Relaxed structures: MgSiP2

In MgSiP2, one Si atom in 16 was replaced by Mo or Pd. All runs used one cell of 64 atoms, in which the atoms and the lattice relaxed.

MgSiP2 (I-42d), relaxed in ωB97X (VASP):
{"group": "I-42d", "cell": {"a": 5.666, "c": 10.273}, "sites": [["Mg", "4a", 0, 0, 0], ["P", "8d", 0.2077, 0.25, 0.625], ["Si", "4b", 0, 0, 0.5]]}

Mo substituting for Si in MgSiP2 (I-42d), 1 in 16, spin-polarized, relaxed in HSE06 (our DFT code):
{"group": "I-4", "cell": {"a": 11.434, "c": 20.514}, "sites": [["Mg", "2a", 0, 0, 0], ["Mg", "2b", 0, 0, 0.5], ["Mg", "4f", 0, 0.5, 0], ["Mg", "8g", 0.0001, 0.2511, 0.6251], ["Mg", "8g", 0.0003, 0.2502, 0.1251], ["Mg", "8g", 0.2483, 0.2506, 0.7494], ["Mo", "2c", 0, 0.5, 0.25], ["P", "8g", 0.1028, 0.3747, 0.8125], ["P", "8g", 0.1033, 0.8756, 0.3131], ["P", "8g", 0.1035, 0.8753, 0.8123], ["P", "8g", 0.1048, 0.368, 0.3151], ["P", "8g", 0.1245, 0.6469, 0.4375], ["P", "8g", 0.1248, 0.6471, 0.9375], ["P", "8g", 0.125, 0.1461, 0.9375], ["P", "8g", 0.1269, 0.1435, 0.4392], ["Si", "2d", 0, 0.5, 0.75], ["Si", "4e", 0, 0, 0.2504], ["Si", "8g", 0.0001, 0.7507, 0.875], ["Si", "8g", 0.001, 0.2454, 0.3776], ["Si", "8g", 0.2492, 0.25, 0.0002]]}

Mo substituting for Si in MgSiP2 (I-42d), 1 in 16, spin-polarized, relaxed in PBEsol (our DFT code):
{"group": "I-4", "cell": {"a": 11.456, "c": 20.326}, "sites": [["Mg", "2c", 0, 0.5, 0.25], ["Mg", "2d", 0, 0.5, 0.75], ["Mg", "4e", 0, 0, 0.2502], ["Mg", "8g", 0.0002, 0.7516, 0.8763], ["Mg", "8g", 0.0002, 0.7515, 0.3752], ["Mg", "8g", 0.2482, 0.7504, 0.4996], ["Mo", "2a", 0, 0, 0], ["P", "8g", 0.1027, 0.8745, 0.5625], ["P", "8g", 0.103, 0.868, 0.0643], ["P", "8g", 0.1036, 0.3755, 0.0633], ["P", "8g", 0.1038, 0.3755, 0.562], ["P", "8g", 0.1246, 0.1473, 0.6875], ["P", "8g", 0.1247, 0.1464, 0.1875], ["P", "8g", 0.1256, 0.645, 0.687], ["P", "8g", 0.1274, 0.6432, 0.1894], ["Si", "2b", 0, 0, 0.5], ["Si", "4f", 0, 0.5, 0.0007], ["Si", "8g", 0.0002, 0.2512, 0.625], ["Si", "8g", 0.0009, 0.7451, 0.1281], ["Si", "8g", 0.2487, 0.7496, 0.7501]]}

Mo substituting for Si in MgSiP2 (I-42d), 1 in 16, spin-polarized, relaxed in r2SCAN (our DFT code):
{"group": "I-4", "cell": {"a": 11.44, "c": 20.547}, "sites": [["Mg", "2a", 0, 0, 0], ["Mg", "2b", 0, 0, 0.5], ["Mg", "4f", 0, 0.5, 0.5], ["Mg", "8g", 0.0002, 0.2511, 0.6251], ["Mg", "8g", 0.0002, 0.2502, 0.125], ["Mg", "8g", 0.2484, 0.2506, 0.7495], ["Mo", "2c", 0, 0.5, 0.25], ["P", "8g", 0.1029, 0.3747, 0.8125], ["P", "8g", 0.1034, 0.8755, 0.3131], ["P", "8g", 0.1037, 0.8754, 0.8123], ["P", "8g", 0.105, 0.3682, 0.3152], ["P", "8g", 0.1245, 0.6468, 0.4375], ["P", "8g", 0.1248, 0.6469, 0.9375], ["P", "8g", 0.1249, 0.146, 0.9376], ["P", "8g", 0.1269, 0.1433, 0.4392], ["Si", "2d", 0, 0.5, 0.75], ["Si", "4e", 0, 0, 0.2504], ["Si", "8g", 0.0002, 0.7507, 0.875], ["Si", "8g", 0.0011, 0.2454, 0.3776], ["Si", "8g", 0.2492, 0.25, 0.0002]]}

Pd substituting for Si in MgSiP2 (I-42d), 1 in 16, spin-polarized, relaxed in HSE06 (our DFT code):
{"group": "I-4", "cell": {"a": 11.481, "c": 20.238}, "sites": [["Mg", "2a", 0, 0, 0], ["Mg", "2b", 0, 0, 0.5], ["Mg", "4f", 0, 0.5, 0.0005], ["Mg", "8g", 0.0004, 0.7468, 0.1265], ["Mg", "8g", 0.0006, 0.7488, 0.6246], ["Mg", "8g", 0.2465, 0.7466, 0.7519], ["P", "8g", 0.1023, 0.3751, 0.8127], ["P", "8g", 0.1032, 0.876, 0.8133], ["P", "8g", 0.104, 0.8768, 0.3128], ["P", "8g", 0.1067, 0.3664, 0.3115], ["P", "8g", 0.1239, 0.6472, 0.4367], ["P", "8g", 0.1244, 0.6471, 0.9375], ["P", "8g", 0.1261, 0.1456, 0.4385], ["P", "8g", 0.1263, 0.1459, 0.9374], ["Pd", "2c", 0, 0.5, 0.25], ["Si", "2d", 0, 0.5, 0.75], ["Si", "4e", 0, 0, 0.2499], ["Si", "8g", 0.0004, 0.249, 0.8753], ["Si", "8g", 0.0008, 0.2471, 0.3749], ["Si", "8g", 0.2494, 0.2501, 0.0006]]}

Pd substituting for Si in MgSiP2 (I-42d), 1 in 16, spin-polarized, relaxed in PBEsol (our DFT code):
{"group": "I-4", "cell": {"a": 11.519, "c": 19.987}, "sites": [["Mg", "2a", 0, 0, 0], ["Mg", "2b", 0, 0, 0.5], ["Mg", "4f", 0, 0.5, 0.0003], ["Mg", "8g", 0.0006, 0.7486, 0.6244], ["Mg", "8g", 0.0009, 0.7454, 0.1276], ["Mg", "8g", 0.2464, 0.2536, 0.7485], ["P", "8g", 0.1022, 0.3751, 0.8128], ["P", "8g", 0.1038, 0.8764, 0.8131], ["P", "8g", 0.1043, 0.8767, 0.313], ["P", "8g", 0.1055, 0.3661, 0.3105], ["P", "8g", 0.124, 0.6466, 0.4367], ["P", "8g", 0.1243, 0.6473, 0.9375], ["P", "8g", 0.1263, 0.1456, 0.4387], ["P", "8g", 0.1266, 0.1451, 0.937], ["Pd", "2c", 0, 0.5, 0.25], ["Si", "2d", 0, 0.5, 0.75], ["Si", "4e", 0, 0, 0.2501], ["Si", "8g", 0.0002, 0.2485, 0.8752], ["Si", "8g", 0.0009, 0.2473, 0.375], ["Si", "8g", 0.2489, 0.2499, 0.0006]]}

Pd substituting for Si in MgSiP2 (I-42d), 1 in 16, spin-polarized, relaxed in r2SCAN (our DFT code):
{"group": "I-4", "cell": {"a": 11.484, "c": 20.29}, "sites": [["Mg", "2a", 0, 0, 0], ["Mg", "2b", 0, 0, 0.5], ["Mg", "4f", 0, 0.5, 0.0006], ["Mg", "8g", 0.0003, 0.7469, 0.1265], ["Mg", "8g", 0.0004, 0.7488, 0.6246], ["Mg", "8g", 0.247, 0.747, 0.7514], ["P", "8g", 0.1025, 0.3751, 0.8127], ["P", "8g", 0.1036, 0.876, 0.8131], ["P", "8g", 0.1041, 0.8766, 0.3127], ["P", "8g", 0.1066, 0.3667, 0.312], ["P", "8g", 0.124, 0.6471, 0.4367], ["P", "8g", 0.1243, 0.6469, 0.9376], ["P", "8g", 0.1261, 0.1458, 0.9374], ["P", "8g", 0.1262, 0.1452, 0.4385], ["Pd", "2c", 0, 0.5, 0.25], ["Si", "2d", 0, 0.5, 0.75], ["Si", "4e", 0, 0, 0.2499], ["Si", "8g", 0.0002, 0.2491, 0.8752], ["Si", "8g", 0.0009, 0.247, 0.375], ["Si", "8g", 0.2494, 0.2501, 0.0005]]}

Pd substituting for Si in MgSiP2 (I-42d), 1 in 16, spin-polarized, relaxed in ωB97X (VASP):
{"group": "I-4", "cell": {"a": 11.382, "c": 20.432}, "sites": [["Mg", "2a", 0, 0, 0], ["Mg", "2b", 0, 0, 0.5], ["Mg", "4f", 0, 0.5, 0.0004], ["Mg", "8g", 0.0002, 0.2518, 0.1256], ["Mg", "8g", 0.0006, 0.7491, 0.6248], ["Mg", "8g", 0.2462, 0.7464, 0.7518], ["P", "8g", 0.1027, 0.3753, 0.8126], ["P", "8g", 0.1034, 0.8756, 0.8133], ["P", "8g", 0.1041, 0.8767, 0.3126], ["P", "8g", 0.1087, 0.3665, 0.3122], ["P", "8g", 0.1238, 0.6471, 0.4368], ["P", "8g", 0.1247, 0.6465, 0.9376], ["P", "8g", 0.1257, 0.145, 0.4382], ["P", "8g", 0.1258, 0.1461, 0.9378], ["Pd", "2c", 0, 0.5, 0.25], ["Si", "2d", 0, 0.5, 0.75], ["Si", "4e", 0, 0, 0.2497], ["Si", "8g", 0.0004, 0.2495, 0.8754], ["Si", "8g", 0.0008, 0.2468, 0.3748], ["Si", "8g", 0.2496, 0.7498, 0.4996]]}
